Crystal record: IrC2 (Immm)

This crystal was derived from IrB2 (Pmmn) by replacing B by C.

r2SCAN: meta-GGA DFT (our DFT code), gave the structure
HSE06: hybrid DFT (our DFT code), relaxed for itself
PBEsol: plane-wave DFT (our DFT code), relaxed for itself
RPA@r2SCAN: random-phase approximation (VASP), at the r2SCAN geometry

Computing times, on virtual CPUs of a shared AMD EPYC server
Method | k-points | One run
r2SCAN (our DFT code) | 12×8×9 | 35 s on 1 CPU
r2SCAN (VASP) | 12×8×9 | not given
PBEsol (our DFT code) | 12×8×9 | 26 s on 1 CPU
MS2 (GPAW) | 12×8×9 | not given
MS-B86bl (VASP) | 12×8×9 | not given
HSE06 (our DFT code) | 10×7×7 | 50 s on 2 CPUs
RPA@r2SCAN (VASP) | n/a | not given
One run is the wall time to compute the 6-atom cell from scratch, at fixed geometry with those k-points, plus any analysis of its bands, orbitals and charges, which differs between methods. The RPA's time for a cell covers about twenty starts of its program, on the primitive cell and several k-meshes, which count as one run.

The cell's proportions changed by 38% as it relaxed. A machine-learned potential finds that this structure, once disturbed, distorts and gains at least 189 meV per atom. The formation energy's elemental references include diamond-cubic C. The RPA's numerical error is about 5 meV per atom in a crystal with a clear gap and 15 in one without, or at times three times that, so it doesn't resolve smaller differences. HSE06 tends to make a metal's bands too wide and its moments too large, so a GGA is often nearer to measurement. The density of states is a broadened average over interpolated bands, and can be 20% or more from the value at the Fermi level itself.

data_IrC2
_symmetry_space_group_name_H-M 'Immm'
_symmetry_Int_Tables_number 71
_cell_length_a 2.758
_cell_length_b 4.426
_cell_length_c 4.954
_cell_angle_alpha 90
_cell_angle_beta 90
_cell_angle_gamma 90
loop_
_atom_site_label
_atom_site_fract_x
_atom_site_fract_y
_atom_site_fract_z
C1 0 0.1506 0
Ir1 0 0 0.5

Property | r2SCAN | HSE06 | PBEsol | RPA@r2SCAN
Formation energy (eV/atom) | 0.964 | 1.048 | 1.016 | 1.076
Volume per atom (Å³) | 10.08 | 9.87 | 9.79 | n/a
Density of states within 0.4 eV of E_F (states/eV per atom) | 0.34 | 0.27 | 0.35 | n/a

It has no band gap in r2SCAN, and the states at the Fermi level are mainly Ir d and C p. It has none in HSE06 either. The machine-learned potential MACE-MPA-0 has no result, as it relaxes the crystal to another structure.

At 0 K, r2SCAN finds it unstable, with imaginary vibration at the zone centre (down to 383i cm⁻¹). In r2SCAN it is unstable against its elements.